Relaxed structures: ZrTiN2

The amount of Sn in ZrTiN2 was varied, by putting it in place of one Ti atom (site 2 of 2) in cells of 32 and 16 atoms. In each cell the atoms and the lattice relaxed.

ZrTiN2 (Cmmm), relaxed in LDA (CP2K):
{"group": "Cmmm", "cell": {"a": 8.741, "b": 12.328, "c": 3.078}, "sites": [["N", "2a", 0, 0, 0], ["N", "2b", 0, 0.5, 0], ["N", "4i", 0, 0.2592, 0], ["N", "8q", 0.2436, 0.369, 0.5], ["Ti", "4e", 0.25, 0.25, 0], ["Ti", "4j", 0, 0.3726, 0.5], ["Zr", "4g", 0.2437, 0.5, 0], ["Zr", "4j", 0, 0.1313, 0.5]]}

Sn substituting for Ti (site 2 of 2) in ZrTiN2 (Cmmm), 12.5% Sn, relaxed in r2SCAN (VASP):
32
Lattice="6.3137 0 0 0 4.4539 -6.3022 0 4.4539 6.3022" pbc="T T T"
Zr 1.578 4.454 -4.686
Zr 4.735 4.454 -4.712
N 3.176 4.454 -3.065
N 6.294 4.454 -3.065
Ti 4.735 4.454 -1.67
N 1.578 2.271 -1.639
N 4.735 2.286 -1.644
Sn 1.578 4.454 -1.579
N 1.578 6.637 -1.639
N 4.735 6.622 -1.644
Zr 3.192 2.254 0.037
Zr 6.279 2.254 0.037
N 0.002 4.454 -0.003
N 3.155 4.454 -0.003
Zr 3.192 6.654 0.037
Zr 6.279 6.654 0.037
N 1.578 2.289 1.643
N 4.735 2.291 1.642
N 1.578 6.619 1.643
N 4.735 6.617 1.642
Ti 1.578 4.454 1.679
Ti 4.735 4.454 1.675
Ti 3.215 2.299 3.103
Ti 6.256 2.299 3.103
N 3.161 4.454 3.069
N 6.31 4.454 3.069
Ti 3.215 6.609 3.103
Ti 6.256 6.609 3.103
Zr 1.578 4.454 4.657
Zr 4.735 4.454 4.686
N 0.026 4.454 6.297
N 3.131 4.454 6.297

Sn substituting for Ti (site 2 of 2) in ZrTiN2 (Cmmm), 12.5% Sn, relaxed in PBEsol (VASP):
32
Lattice="6.2651 0 0 0 4.4246 -6.2554 0 4.4246 6.2554" pbc="T T T"
Zr 1.566 4.425 -4.651
Zr 4.699 4.425 -4.676
N 3.162 4.425 -3.043
N 6.236 4.425 -3.043
N 1.566 2.249 -1.638
N 4.699 2.269 -1.636
Sn 1.566 4.425 -1.566
Ti 4.699 4.425 -1.639
N 1.566 6.601 -1.638
N 4.699 6.58 -1.636
Zr 3.164 2.236 0.034
Zr 6.234 2.236 0.034
N 3.144 4.425 0.011
N 6.254 4.425 0.011
Zr 3.164 6.613 0.034
Zr 6.234 6.613 0.034
N 1.566 2.273 1.638
N 4.699 2.276 1.633
N 1.566 6.576 1.638
N 4.699 6.573 1.633
Ti 1.566 4.425 1.655
Ti 4.699 4.425 1.652
N 3.135 4.425 3.04
N 6.263 4.425 3.04
Ti 3.186 2.287 3.082
Ti 6.212 2.287 3.082
Ti 3.186 6.562 3.082
Ti 6.212 6.562 3.082
Zr 1.566 4.425 4.628
Zr 4.699 4.425 4.647
N 0.02 4.425 6.25
N 3.112 4.425 6.25

Sn substituting for Ti (site 2 of 2) in ZrTiN2 (Cmmm), 12.5% Sn, relaxed in LDA (CP2K):
32
Lattice="6.2112 0 0 0 4.3892 -6.2047 0 4.3892 6.2047" pbc="T T T"
Zr 1.553 4.389 -4.612
Zr 4.658 4.389 -4.633
N 3.133 4.389 -3.014
N 6.184 4.389 -3.014
N 1.553 2.233 -1.628
N 4.658 2.253 -1.626
Sn 1.553 4.389 -1.558
Ti 4.658 4.389 -1.621
N 1.553 6.545 -1.628
N 4.658 6.525 -1.626
Zr 3.136 2.218 0.033
Zr 6.181 2.218 0.033
N 3.114 4.389 0.01
N 6.203 4.389 0.01
Zr 3.136 6.56 0.033
Zr 6.181 6.56 0.033
N 1.553 2.257 1.628
N 4.658 2.259 1.624
Ti 1.553 4.389 1.64
Ti 4.658 4.389 1.633
N 1.553 6.522 1.628
N 4.658 6.519 1.624
N 3.109 4.389 3.01
N 6.208 4.389 3.01
Ti 3.157 2.269 3.058
Ti 6.16 2.269 3.058
Ti 3.157 6.509 3.058
Ti 6.16 6.509 3.058
Zr 1.553 4.389 4.589
Zr 4.658 4.389 4.607
N 0.019 4.389 6.2
N 3.086 4.389 6.2

Sn substituting for Ti (site 2 of 2) in ZrTiN2 (Cmmm), 25% Sn, relaxed in r2SCAN (VASP):
16
Lattice="3.1581 0 0 0 4.4885 -6.363 0 4.4885 6.363" pbc="T T T"
Zr 1.579 4.488 -4.791
N 0 4.488 -3.126
N 1.579 2.29 -1.658
N 1.579 6.687 -1.658
Sn 1.579 4.488 -1.617
N 0 4.488 0.002
Zr 0 2.228 0.07
Zr 0 6.749 0.07
N 1.579 2.311 1.667
Ti 1.579 4.488 1.722
N 1.579 6.665 1.667
Ti 0 2.382 3.09
N 0 4.488 3.118
Ti 0 6.595 3.09
Zr 1.579 4.488 4.734
N 0 4.488 6.347

Sn substituting for Ti (site 2 of 2) in ZrTiN2 (Cmmm), 25% Sn, relaxed in PBEsol (VASP):
16
Lattice="3.1351 0 0 0 4.4623 -6.3233 0 4.4623 6.3233" pbc="T T T"
Zr 1.568 4.462 -4.763
N 0 4.462 -3.121
N 1.568 2.265 -1.655
N 1.568 6.659 -1.655
Sn 1.568 4.462 -1.603
N 0 4.462 0.038
Zr 0 2.216 0.068
Zr 0 6.709 0.068
N 1.568 2.297 1.66
Ti 1.568 4.462 1.705
N 1.568 6.627 1.66
Ti 0 2.37 3.073
N 0 4.462 3.093
Ti 0 6.554 3.073
Zr 1.568 4.462 4.703
N 0 4.462 6.305

Sn substituting for Ti (site 2 of 2) in ZrTiN2 (Cmmm), 25% Sn, relaxed in LDA (CP2K):
16
Lattice="3.1093 0 0 0 4.4244 -6.2717 0 4.4244 6.2717" pbc="T T T"
Zr 1.555 4.424 -4.722
N 0 4.424 -3.089
N 1.555 2.249 -1.643
Sn 1.555 4.424 -1.595
N 1.555 6.6 -1.643
N 0 4.424 0.035
Zr 0 2.199 0.068
Zr 0 6.65 0.068
N 1.555 2.28 1.65
N 1.555 6.569 1.65
Ti 1.555 4.424 1.69
Ti 0 2.348 3.049
Ti 0 6.501 3.049
N 0 4.424 3.063
Zr 1.555 4.424 4.662
N 0 4.424 6.254
